Trigonal Au4CuIn5 from first principles

This crystal was modelled from Ag4CuIn5 (P3m1; itself made from Ag by substitution) by replacing Ag by Au.

Structure relaxed by r2SCAN in the program VASP. Relaxed separately: PBEsol (VASP) and the machine-learned potential PET-OMat-S.

Computing times, on virtual CPUs of a shared Intel Xeon server
Method | k-points | One run
r2SCAN (VASP) | 12×12×2 | not given
r2SCAN (GPAW) | 12×12×2 | 3.2 min on 8 CPUs
PBEsol (VASP) | 12×12×2 | not given
OFR2 (VASP) | 12×12×2 | not given
PET-OMat-S | n/a | under 1 s on 1 CPU
One run is the wall time to compute the 10-atom cell from scratch, at fixed geometry with those k-points, plus any analysis of its bands, orbitals and charges, which differs between methods.

The cell's proportions changed by 116% as it relaxed. The density of states is a broadened average over interpolated bands, and can be 20% or more from the value at the Fermi level itself.

The crystal is trigonal (P3m1). Its primitive cell in extended XYZ format, in Å:
10
Lattice="4.3069 0 0 -2.1534 3.7299 0 0 0 14.1583" pbc="T T T"
Cu 0 0 2.066
Au 2.153 1.243 3.532
Au 2.153 1.243 6.353
Au 2.153 1.243 9.203
Au 2.153 1.243 12.094
In 2.153 1.243 0.888
In 0 0 4.763
In 0 0 7.729
In 0 0 10.647
In 0 0 13.518

Property | Method and value
Formation energy (eV/atom) | r2SCAN gives −0.112, PBEsol gives −0.047, PET-OMat-S gives −0.097
Volume per atom (Å³) | r2SCAN gives 22.74, PBEsol gives 22.17, PET-OMat-S gives 23.62
Bulk modulus (GPa) | PET-OMat-S gives 59
Density of states at E_F (states/eV per atom) | r2SCAN gives 0.31, PBEsol gives 0.33

It has no band gap in r2SCAN.

At 0 K, PET-OMat-S finds no imaginary vibration in a supercell of 40 atoms.